Crystal record: Eu5BGe3 (P63/mcm)

The starting structure is that of Ce5Ge3C (P63/mcm), with Ce replaced by Eu, and C replaced by B.

VASP relaxed the atoms and the lattice in PBE+U, with PBE PAW potentials (B, Ge_d, Eu), a 520 eV cutoff, Gaussian smearing of 0.1 eV, U = 6 eV on Eu f and 4×4×4 k-points along the computed cell's own vectors. The spins are collinear and spin–orbit coupling is left out, so no moment has an orbital part. An atom's moment is the part within a sphere round it, so the atoms' moments needn't add up to the cell's. In a test, a search of spin orders like the one below ended with antiparallel spins for three in four known antiferromagnets, and with parallel ones for seven in eight ferromagnets.

Computing times, on virtual CPUs of a shared Intel Xeon server
Method | k-points | Work | Runs | Total CPU time
PBE+U (VASP) | 4×4×4 | 1 cell of 18 atoms, relaxed | 6 | 100 h
A total includes any relaxation, mostly from another method's geometry, and further runs for band edges, spin states, other properties or references, whose cells and meshes can differ.

A machine-learned potential finds that the relaxed structure, once disturbed, distorts and gains about 115 meV per atom or more. The PBE+U formation energy is against the pure elements, each relaxed by the same method, and has no fitted corrections. In a test on known compounds, such values lay typically 0.05 eV per atom from measured enthalpies, and over 0.18 in one case of ten. It doesn't show whether the crystal is stable against other compounds.

Property | Method and value
Net spin moment of the 18-atom cell | PBE+U gives 73.32 μB
Formation energy | PBE+U gives −0.179 eV/atom
Volume | PBE+U gives 28.18 Å³ per atom

In PBE+U the state given has parallel spins, and no gap or one of under 0.1 eV. Its spins started with sizes of 7 μB on Eu. The crystal was first relaxed from a start with parallel spins, and two other patterns of signs were then tried at that geometry. The first state is the one given. The nearest other had antiparallel spins that don't cancel, with a net moment of 58.97 μB for this cell, and lay 5 meV per atom of Eu above it. So small a difference leaves the true order open. The relaxation kept the symmetry of the atoms and their starting spins. Any distortions of under 0.02 Å were then averaged out.

The crystal is hexagonal, P63/mcm (No. 193), with a = 9.306 Å, c = 6.763 Å. These and the sites are of the conventional cell, and the computed one has 18 atoms.

Element | Site | Position | Spin moment in PBE+U (μB)
B | 2b | 0, 0, 0 | 0.31
Ge | 6g | 0, 0.4114, 1/4 | 0.00
Eu | 4d | 1/3, 2/3, 0 | 6.73
Eu | 6g | 0, 0.2427, 3/4 | 6.75